La2Ag5PtAl4 (Cmmm)

La2Ag5PtAl4 was built from LaAg3Al2 (P6/mmm) by replacing 16.7% of the Ag by Pt in an ordered pattern.

We optimised the atoms and lattice with plane-wave r2SCAN in our DFT code, keeping the symmetry. For comparison we relaxed it with the hybrid HSE06 (our DFT code) and PBEsol (our DFT code).

Computing times, on virtual CPUs of a shared AMD EPYC server
Method | k-points | One run
r2SCAN (our DFT code) | 6×6×4 | 85 s on 1 CPU
PBEsol (our DFT code) | 6×6×4 | 55 s on 1 CPU
rSCAN (VASP) | 6×6×4 | not given
HSE06 (our DFT code) | 6×6×4 | 68 s on 8 CPUs
One run is the wall time to compute the 12-atom cell from scratch, at fixed geometry with those k-points, plus any analysis of its bands, orbitals and charges, which differs between methods.

HSE06 tends to make a metal's bands too wide and its moments too large, so a GGA is often nearer to measurement. The density of states is a broadened average over interpolated bands, and can be 20% or more from the value at the Fermi level itself.

{"space_group": "Cmmm (No. 65)", "abc_angstrom": [5.873, 9.741, 8.376], "angles": [90, 90, 90], "sites": [["Al", "8n", 0, 0.3434, 0.2549], ["Pt", "2c", 0, 0.5, 0.5], ["Ag", "2b", 0, 0.5, 0], ["Ag", "4f", 0.25, 0.25, 0.5], ["Ag", "4e", 0.25, 0.25, 0], ["La", "4k", 0, 0, 0.256]]}

Property | Method and value
Formation energy (eV/atom) | r2SCAN gives −0.424, HSE06 gives −0.453, PBEsol gives −0.423
Volume per atom (Å³) | r2SCAN gives 19.97, HSE06 gives 20.15, PBEsol gives 19.44
Bulk modulus (GPa) | PBEsol gives 98
Density of states within 0.4 eV of E_F (states/eV per atom) | r2SCAN gives 0.53, HSE06 gives 0.45, PBEsol gives 0.58
Shear modulus (GPa) | PBEsol gives 38
Debye temperature from elasticity (K) | PBEsol gives 273

It has no band gap in r2SCAN, and the states at the Fermi level are mainly La d and Al p. It has none in HSE06 either.

At 0 K, r2SCAN finds no imaginary vibration at the zone centre, though PBEsol finds a vibration that is very soft or unstable. Its r2SCAN energy of mixing from LaAg3Al2 and LaPt3Al2 in the P6/mmm structure is +10 meV/atom.